Relaxed structures: InGa4N2As3

In InGa4N2As3, every Ga atom was replaced by B or Al. Each began in the structure of InGa4N2As3, and the atoms and the lattice relaxed within its symmetry.

InGa4N2As3 (R3m), relaxed in PBEsol (VASP):
{"group": "R3m", "cell": {"a": 3.734, "c": 46.81}, "sites": [["As", "3a", 0, 0, 0.3529], ["As", "3a", 0, 0, 0.7585], ["As", "3a", 0, 0, 0.9475], ["Ga", "3a", 0, 0, 0.1959], ["Ga", "3a", 0, 0, 0.4049], ["Ga", "3a", 0, 0, 0.8108], ["Ga", "3a", 0, 0, 0.9991], ["In", "3a", 0, 0, 0.5857], ["N", "3a", 0, 0, 0.1547], ["N", "3a", 0, 0, 0.54]]}

InB4N2As3 (R3m), unstable to distortion according to a learned potential, relaxed in PBEsol (VASP):
{"group": "R3m", "cell": {"a": 2.983, "c": 47.739}, "sites": [["As", "3a", 0, 0, 0.367], ["As", "3a", 0, 0, 0.7609], ["As", "3a", 0, 0, 0.9726], ["B", "3a", 0, 0, 0.015], ["B", "3a", 0, 0, 0.1803], ["B", "3a", 0, 0, 0.4094], ["B", "3a", 0, 0, 0.8045], ["In", "3a", 0, 0, 0.5702], ["N", "3a", 0, 0, 0.1474], ["N", "3a", 0, 0, 0.5227]]}

InAl4N2As3 (R3m), unstable to distortion according to a learned potential, relaxed in PBEsol (VASP):
{"group": "R3m", "cell": {"a": 3.674, "c": 47.077}, "sites": [["Al", "3a", 0, 0, 0.0014], ["Al", "3a", 0, 0, 0.1879], ["Al", "3a", 0, 0, 0.5945], ["Al", "3a", 0, 0, 0.8048], ["As", "3a", 0, 0, 0.0531], ["As", "3a", 0, 0, 0.2398], ["As", "3a", 0, 0, 0.6465], ["In", "3a", 0, 0, 0.4158], ["N", "3a", 0, 0, 0.4616], ["N", "3a", 0, 0, 0.8446]]}

InAl4N2As3 (R3m), held on the lattice of InGa4N2As3, relaxed in r2SCAN (VASP):
{"group": "R3m", "cell": {"a": 3.746, "c": 46.833}, "sites": [["Al", "3a", 0, 0, 0.0009], ["Al", "3a", 0, 0, 0.1884], ["Al", "3a", 0, 0, 0.5944], ["Al", "3a", 0, 0, 0.8049], ["As", "3a", 0, 0, 0.0531], ["As", "3a", 0, 0, 0.2407], ["As", "3a", 0, 0, 0.647], ["In", "3a", 0, 0, 0.4148], ["N", "3a", 0, 0, 0.4611], ["N", "3a", 0, 0, 0.8447]]}

InAl4N2As3 (R3m), held on the lattice of InGa4N2As3, relaxed in PBEsol (VASP):
{"group": "R3m", "cell": {"a": 3.727, "c": 46.965}, "sites": [["Al", "3a", 0, 0, 0.0012], ["Al", "3a", 0, 0, 0.1879], ["Al", "3a", 0, 0, 0.5944], ["Al", "3a", 0, 0, 0.8047], ["As", "3a", 0, 0, 0.0534], ["As", "3a", 0, 0, 0.2402], ["As", "3a", 0, 0, 0.6468], ["In", "3a", 0, 0, 0.4154], ["N", "3a", 0, 0, 0.4614], ["N", "3a", 0, 0, 0.8446]]}
